Relaxed structures: Pb7S3SeTe3

In Pb7S3SeTe3, every Pb atom was replaced by Zn, Ge, Cd or Sn. Each began in the structure of Pb7S3SeTe3, and the atoms and the lattice relaxed within its symmetry.

Zn7S3SeTe3 (R3m), unstable to distortion according to a learned potential, relaxed in PBEsol (VASP):
{"group": "R3m", "cell": {"a": 3.74, "c": 66.106}, "sites": [["S", "3a", 0, 0, 0.0768], ["S", "3a", 0, 0, 0.2093], ["S", "3a", 0, 0, 0.7864], ["Se", "3a", 0, 0, 0.4978], ["Te", "3a", 0, 0, 0.3624], ["Te", "3a", 0, 0, 0.6431], ["Te", "3a", 0, 0, 0.9238], ["Zn", "3a", 0, 0, 0.0034], ["Zn", "3a", 0, 0, 0.1414], ["Zn", "3a", 0, 0, 0.2827], ["Zn", "3a", 0, 0, 0.4334], ["Zn", "3a", 0, 0, 0.5614], ["Zn", "3a", 0, 0, 0.725], ["Zn", "3a", 0, 0, 0.8531]]}

Ge7S3SeTe3 (R3m), relaxed in PBEsol (VASP):
{"group": "R3m", "cell": {"a": 3.968, "c": 69.119}, "sites": [["Ge", "3a", 0, 0, 0.0011], ["Ge", "3a", 0, 0, 0.1395], ["Ge", "3a", 0, 0, 0.2819], ["Ge", "3a", 0, 0, 0.4298], ["Ge", "3a", 0, 0, 0.5627], ["Ge", "3a", 0, 0, 0.7205], ["Ge", "3a", 0, 0, 0.8534], ["S", "3a", 0, 0, 0.0784], ["S", "3a", 0, 0, 0.2118], ["S", "3a", 0, 0, 0.7882], ["Se", "3a", 0, 0, 0.4998], ["Te", "3a", 0, 0, 0.3636], ["Te", "3a", 0, 0, 0.6442], ["Te", "3a", 0, 0, 0.9251]]}

Cd7S3SeTe3 (R3m), unstable to distortion according to a learned potential, relaxed in PBEsol (VASP):
{"group": "R3m", "cell": {"a": 4.007, "c": 70.017}, "sites": [["Cd", "3a", 0, 0, 0.0031], ["Cd", "3a", 0, 0, 0.1414], ["Cd", "3a", 0, 0, 0.2832], ["Cd", "3a", 0, 0, 0.4323], ["Cd", "3a", 0, 0, 0.5631], ["Cd", "3a", 0, 0, 0.7231], ["Cd", "3a", 0, 0, 0.8539], ["S", "3a", 0, 0, 0.0769], ["S", "3a", 0, 0, 0.2093], ["S", "3a", 0, 0, 0.7865], ["Se", "3a", 0, 0, 0.4979], ["Te", "3a", 0, 0, 0.3624], ["Te", "3a", 0, 0, 0.6431], ["Te", "3a", 0, 0, 0.9238]]}

Sn7S3SeTe3 (R3m), unstable to distortion according to a learned potential, relaxed in PBEsol (VASP):
{"group": "R3m", "cell": {"a": 4.251, "c": 72.363}, "sites": [["S", "3a", 0, 0, 0.2137], ["S", "3a", 0, 0, 0.7904], ["S", "3a", 0, 0, 0.9233], ["Se", "3a", 0, 0, 0.5019], ["Sn", "3a", 0, 0, 0.1454], ["Sn", "3a", 0, 0, 0.2776], ["Sn", "3a", 0, 0, 0.4362], ["Sn", "3a", 0, 0, 0.5683], ["Sn", "3a", 0, 0, 0.7167], ["Sn", "3a", 0, 0, 0.8589], ["Sn", "3a", 0, 0, 0.9971], ["Te", "3a", 0, 0, 0.0763], ["Te", "3a", 0, 0, 0.3569], ["Te", "3a", 0, 0, 0.6374]]}

Sn7S3SeTe3 (R3m), held on the lattice of Pb7S3SeTe3, relaxed in r2SCAN (VASP):
{"group": "R3m", "cell": {"a": 4.414, "c": 75.568}, "sites": [["S", "3a", 0, 0, 0.079], ["S", "3a", 0, 0, 0.213], ["S", "3a", 0, 0, 0.7892], ["Se", "3a", 0, 0, 0.5007], ["Sn", "3a", 0, 0, 0.0001], ["Sn", "3a", 0, 0, 0.1391], ["Sn", "3a", 0, 0, 0.2813], ["Sn", "3a", 0, 0, 0.429], ["Sn", "3a", 0, 0, 0.5626], ["Sn", "3a", 0, 0, 0.7192], ["Sn", "3a", 0, 0, 0.8528], ["Te", "3a", 0, 0, 0.3636], ["Te", "3a", 0, 0, 0.6446], ["Te", "3a", 0, 0, 0.9259]]}

Sn7S3SeTe3 (R3m), held on the lattice of Pb7S3SeTe3, relaxed in PBEsol (VASP):
{"group": "R3m", "cell": {"a": 4.355, "c": 74.59}, "sites": [["S", "3a", 0, 0, 0.2119], ["S", "3a", 0, 0, 0.7882], ["S", "3a", 0, 0, 0.9219], ["Se", "3a", 0, 0, 0.5002], ["Sn", "3a", 0, 0, 0.1466], ["Sn", "3a", 0, 0, 0.2796], ["Sn", "3a", 0, 0, 0.4371], ["Sn", "3a", 0, 0, 0.5701], ["Sn", "3a", 0, 0, 0.7179], ["Sn", "3a", 0, 0, 0.8603], ["Sn", "3a", 0, 0, 0.9989], ["Te", "3a", 0, 0, 0.0748], ["Te", "3a", 0, 0, 0.3558], ["Te", "3a", 0, 0, 0.6368]]}
